Crystal record: Zr6Mn7Ga8Ge8 (I4/mmm)

The starting structure is that of Hf6Ni7Ga16 (Fm-3m), with Ni replaced by Mn, the Ga on one of its sites replaced by Ge, and Hf replaced by Zr.

Method
VASP relaxed the atoms and the lattice in PBE, with PBE PAW potentials (Mn_pv, Ga_d, Ge_d, Zr_sv), a 520 eV cutoff, Gaussian smearing of 0.1 eV and 4×4×4 k-points along the computed cell's own vectors. The spins are collinear and spin–orbit coupling is left out, so no moment has an orbital part. An atom's moment is the part within a sphere round it, so the atoms' moments needn't add up to the cell's. In a test, such moments on V to Ni lay typically 0.2 to 0.4 μB from measured ordered moments. In a test, a search of spin orders like the one below ended with antiparallel spins for three in four known antiferromagnets, and with parallel ones for seven in eight ferromagnets.

Computing times, on virtual CPUs of a shared Intel Xeon server
Method | k-points | Work | Runs | Total CPU time
PBE (VASP) | 4×4×4 | 1 cell of 29 atoms, relaxed | 8 | 13 h
A total includes any relaxation, mostly from another method's geometry, and further runs for band edges, spin states, other properties or references, whose cells and meshes can differ.

The PBE formation energy is against the pure elements, each relaxed by the same method, and has no fitted corrections. In a test on known compounds, such values lay typically 0.05 eV per atom from measured enthalpies, and over 0.18 in one case of ten. It doesn't show whether the crystal is stable against other compounds.

Structure
The crystal is tetragonal (I4/mmm). Its 29-atom cell in POSCAR format:
Zr6Mn7Ga8Ge8
1.0
0 6.1199 6.2249
6.1199 0 6.2249
6.1199 6.1199 0
Mn Ga Ge Zr
7 8 8 6
Direct
0 0 0
0 0 0.5
0.5 0 0.5
0 0.5 0.5
0.5 0.5 0
0 0.5 0
0.5 0 0
0.8749 0.8749 0.3696
0.8807 0.3696 0.8749
0.3696 0.8807 0.8749
0.8749 0.8749 0.8807
0.1251 0.1251 0.6304
0.1193 0.6304 0.1251
0.6304 0.1193 0.1251
0.1251 0.1251 0.1193
0.6533 0.6533 0.0385
0.655 0.0385 0.6533
0.0385 0.655 0.6533
0.6533 0.6533 0.655
0.3467 0.3467 0.9615
0.345 0.9615 0.3467
0.9615 0.345 0.3467
0.3467 0.3467 0.345
0.7041 0.7041 0.2959
0.2913 0.7087 0.2913
0.7087 0.2913 0.2913
0.2959 0.2959 0.7041
0.7087 0.2913 0.7087
0.2913 0.7087 0.7087

Spin moments in μB, in the same order of atoms:
PBE: −3.06 −2.26 2.05 2.05 −2.26 2.05 2.05 0.00 0.00 0.00 0.00 0.00 0.00 0.00 0.00 −0.01 −0.01 −0.01 −0.01 −0.01 −0.01 −0.01 −0.01 0.02 0.00 0.00 0.02 0.00 0.00

Results
Net spin moment of the 29-atom cell: PBE gives 0.49 μB
Formation energy: PBE gives −0.334 eV/atom
Volume: PBE gives 16.08 Å³ per atom

In PBE the state given has antiparallel spins that don't cancel, and no gap or one of under 0.1 eV. Its spins started with sizes of 4 μB on Mn. The crystal was first relaxed from a start with parallel spins, and two other patterns of signs were then tried at that geometry. The lower lay 32 meV per atom of Mn below the first state, so it was relaxed in its turn and is the one given. The first had parallel spins, with a net moment of 11.70 μB for this cell. An order that wasn't tried may lie lower. The relaxation kept the symmetry of the atoms and their starting spins. Any distortions of under 0.02 Å were then averaged out. The crystal started in the space group Fm-3m and ended in I4/mmm. That change may belong to this one state at 0 K, and need not be seen in a sample.